Computed properties of MnNiN (P2/m)

MnNiN was modelled from Mn2N (Pnnm) by making a 1 + 1 superlattice of Mn and Ni (001) planes.

Quantum ESPRESSO relaxed the cell in PBEsol, with GBRV 1.5 ultrasoft PBEsol pseudopotentials, cutoffs of 45 Ry for the orbitals and 360 Ry for the density, and Gaussian smearing of 0.1 eV. That geometry also served for r2SCAN (VASP). A copy was also relaxed with the machine-learned potential SevenNet-0.

Computing times, on virtual CPUs of a shared Intel Xeon server
Method | k-points | One run
PBEsol (Quantum ESPRESSO) | 14×9×8 | 2.5 min on 16 CPUs
r2SCAN (VASP) | 14×9×8 | not given
MGGAC (VASP) | 14×9×8 | not given
SevenNet-0 | n/a | under 1 s on 1 CPU
One run is the wall time to compute the 6-atom cell from scratch, at fixed geometry with those k-points, plus any analysis of its bands, orbitals and charges, which differs between methods.

The formation energy's elemental references include antiferromagnetic fcc Mn. The density of states is a broadened average over interpolated bands, and can be 20% or more from the value at the Fermi level itself. The spins were started parallel, and another order may lie lower.

Property | PBEsol | SevenNet-0 | r2SCAN
Formation energy (eV/atom) | −0.237 | −0.144 | n/a
Spin moment per atom (μB) | 0.51 | n/a | 0.69
Volume per atom (Å³) | 9.24 | 9.65 | n/a
Bulk modulus (GPa) | n/a | 175 | n/a
Density of states within 0.4 eV of E_F (states/eV per atom) | 0.67 | n/a | 0.54

It has no band gap in PBEsol, and the states at the Fermi level are mainly Mn d and Ni d. The hybrid HSE06 in the program VASP has no result, as it failed a test of convergence. PBEsol+DMFT in the program w2dynamics has no result, as it moved more charge than its fixed density allows.

At 0 K, SevenNet-0 finds a vibration that is very soft or unstable.

data_MnNiN
_symmetry_space_group_name_H-M 'P2/m'
_symmetry_Int_Tables_number 10
_cell_length_a 4.339
_cell_length_b 2.763
_cell_length_c 4.636
_cell_angle_alpha 90
_cell_angle_beta 93.4
_cell_angle_gamma 90
loop_
_atom_site_label
_atom_site_fract_x
_atom_site_fract_y
_atom_site_fract_z
N1 0 0 0
N2 0.5 0.5 0.5
Ni1 0.2489 0 0.676
Mn1 0.2449 0.5 0.1751